Monoclinic ZrSn3Te8 from first principles

ZrSn3Te8 was derived from SnS2 (P63mc) by replacing 25% of the Sn by Zr in an ordered pattern, then replacing S by Te.

Method
The geometry is from r2SCAN+D3(BJ) (VASP, 450 eV cutoff) under symmetry constraints. Values from rev-vdW-DF2 (VASP) follow a separate relaxation.

Computing times, on virtual CPUs of a shared Intel Xeon server
Method | k-points | One run
r2SCAN+D3(BJ) (VASP) | 8×5×8 | not given
r2SCAN+D3(BJ) (GPAW) | 8×5×8 | 50 min on 8 CPUs
rev-vdW-DF2 (VASP) | 8×5×8 | not given
r2SCAN-L (VASP) | 8×5×8 | not given
HSE06+D3(BJ) (VASP) | 4×3×4 | not given
One run is the wall time to compute the 12-atom cell from scratch, at fixed geometry with those k-points, plus any analysis of its bands, orbitals and charges, which differs between methods.

The density of states is a broadened average over interpolated bands, and can be 20% or more from the value at the Fermi level itself.

Structure
Monoclinic, Cm (No. 8), with a = 27.380 Å, b = 4.052 Å, c = 7.225 Å, β = 104.5°
Te 2a (0.0656, 0, 0.045), 2a (0.5654, 0, 0.570), 2a (0.3166, 0, 0.320), 2a (0.8159, 0, 0.817), 2a (0.1843, 0, 0.856), 2a (0.6838, 0, 0.353), 2a (0.9347, 0, 0.271), 2a (0.4342, 0, 0.764)
Zr 2a (0.9973, 0, 0.659)
Sn 2a (0.5024, 0, 0.171), 2a (0.7503, 0, 0.087), 2a (0.2496, 0, 0.586)

Properties
Method | Formation energy (eV/atom) | Volume per atom (Å³) | Density of states within 0.4 eV of E_F (states/eV per atom)
r2SCAN+D3(BJ) | −0.350 | 32.33 | 0.43
rev-vdW-DF2 | −0.277 | 31.65 | 0.59

It has no band gap in r2SCAN+D3(BJ), and the states at the Fermi level are mainly Te p.